Relaxed structures: MgScCrS4

One point defect at a time was put into MgScCrS4: Sc-on-Mg antisite; Cr-on-Mg antisite. The perfect cell has 28 atoms. Its lattice was held, and the atoms relaxed.

MgScCrS4 (Imma), spin-polarized, relaxed in r2SCAN:
{"group": "Imma", "cell": {"a": 7.35, "b": 7.392, "c": 10.423}, "sites": [["Cr", "4c", 0.25, 0.25, 0.25], ["Mg", "4e", 0, 0.25, 0.6237], ["S", "8h", 0, 0.0287, 0.247], ["S", "8i", 0.2387, 0.25, 0.0163], ["Sc", "4a", 0, 0, 0]]}

MgScCrS4 (Imma), spin-polarized, relaxed in PBEsol:
{"group": "Imma", "cell": {"a": 7.287, "b": 7.322, "c": 10.307}, "sites": [["Cr", "4c", 0.25, 0.25, 0.25], ["Mg", "4e", 0, 0.25, 0.6245], ["S", "8h", 0, 0.0323, 0.2478], ["S", "8i", 0.2388, 0.25, 0.0176], ["Sc", "4a", 0, 0, 0]]}

A neutral Sc-on-Mg antisite in MgScCrS4 (Imma), 28-atom cell, spin-polarized, relaxed in r2SCAN:
28
Lattice="-7.3495 0 0 0 -7.3922 0 0 0 10.4231" pbc="T T T"
Sc 0 -3.664 0.009
Sc 0 -0.032 0.009
S -5.587 -1.848 0.154
S -1.763 -1.848 0.154
Sc -3.675 -5.544 1.333
S 0 -3.503 2.562
Cr -5.53 -1.848 2.609
Cr -1.819 -1.848 2.609
S 0 -0.193 2.562
S -3.675 -3.493 2.652
S -3.675 -0.203 2.652
Mg 0 -5.544 3.907
S -5.428 -1.848 5.048
S -1.921 -1.848 5.048
Sc -3.675 -7.391 5.239
Sc -3.675 -3.698 5.239
S -5.427 -5.544 5.358
S -1.922 -5.544 5.358
Mg 0 -1.848 6.51
S -3.675 -7.18 7.784
Cr -5.517 -5.544 7.791
Cr -1.832 -5.544 7.791
S -3.675 -3.908 7.784
S 0 -7.186 7.861
S 0 -3.902 7.861
Mg -3.675 -1.848 9.092
S -5.591 -5.544 10.263
S -1.758 -5.544 10.263

A neutral Sc-on-Mg antisite in MgScCrS4 (Imma), 28-atom cell, spin-polarized, relaxed in PBEsol:
28
Lattice="-7.2866 0 0 0 -7.3215 0 0 0 10.3073" pbc="T T T"
Sc 0 -3.634 0.014
Sc 0 -0.027 0.014
S -5.54 -1.83 0.169
S -1.746 -1.83 0.169
Sc -3.643 -5.491 1.326
S 0 -3.436 2.549
S 0 -0.224 2.549
S -3.643 -3.427 2.606
Cr -5.481 -1.83 2.575
Cr -1.805 -1.83 2.575
S -3.643 -0.234 2.606
Mg 0 -5.491 3.859
S -5.383 -1.83 4.971
S -1.903 -1.83 4.971
Sc -3.643 -7.319 5.175
Sc -3.643 -3.664 5.175
S -5.385 -5.491 5.32
S -1.902 -5.491 5.32
Mg 0 -1.83 6.445
S -3.643 -7.083 7.705
Cr -5.468 -5.491 7.707
Cr -1.819 -5.491 7.707
S -3.643 -3.899 7.705
S 0 -7.086 7.765
S 0 -3.897 7.765
Mg -3.643 -1.83 8.989
S -5.53 -5.491 10.13
S -1.757 -5.491 10.13

A neutral Cr-on-Mg antisite in MgScCrS4 (Imma), 28-atom cell, spin-polarized, relaxed in r2SCAN:
28
Lattice="-7.3495 0 0 0 -7.3922 0 0 0 10.4231" pbc="T T T"
Sc 0 -7.376 0.021
Sc 0 -3.713 0.021
S -5.608 -1.848 0.155
S -1.741 -1.848 0.155
Cr -3.675 -5.544 1.392
S -3.675 -3.484 2.545
S -3.675 -0.212 2.545
S 0 -3.485 2.579
Cr -5.51 -1.848 2.579
Cr -1.84 -1.848 2.579
S 0 -0.212 2.579
Mg 0 -5.544 3.908
S -5.418 -1.848 5.025
S -1.931 -1.848 5.025
Sc -3.675 -7.385 5.195
Sc -3.675 -3.703 5.195
S -5.431 -5.544 5.383
S -1.918 -5.544 5.383
Mg 0 -1.848 6.5
S -3.675 -7.185 7.77
Cr -5.503 -5.544 7.84
Cr -1.846 -5.544 7.84
S -3.675 -3.903 7.77
S 0 -7.175 7.868
S 0 -3.913 7.868
Mg -3.675 -1.848 9.142
S -5.566 -5.544 10.32
S -1.783 -5.544 10.32

A neutral Cr-on-Mg antisite in MgScCrS4 (Imma), 28-atom cell, spin-polarized, relaxed in PBEsol:
28
Lattice="-7.2866 0 0 0 -7.3215 0 0 0 10.3073" pbc="T T T"
Sc 0 -7.307 0.034
Sc 0 -3.676 0.034
S -5.561 -1.83 0.165
S -1.726 -1.83 0.165
Cr -3.643 -5.491 1.354
S -3.643 -3.454 2.49
Cr -5.454 -1.83 2.548
Cr -1.832 -1.83 2.548
S -3.643 -0.207 2.49
S 0 -3.422 2.566
S 0 -0.239 2.566
Mg 0 -5.491 3.859
S -5.372 -1.83 4.952
S -1.914 -1.83 4.952
Sc -3.643 -7.31 5.108
Sc -3.643 -3.672 5.108
S -5.389 -5.491 5.348
S -1.897 -5.491 5.348
Mg 0 -1.83 6.439
S -3.643 -7.091 7.681
S -3.643 -3.891 7.681
S 0 -7.082 7.79
Cr -5.453 -5.491 7.765
Cr -1.833 -5.491 7.765
S 0 -3.9 7.79
Mg -3.643 -1.83 9.023
S -5.49 -5.491 10.212
S -1.797 -5.491 10.212
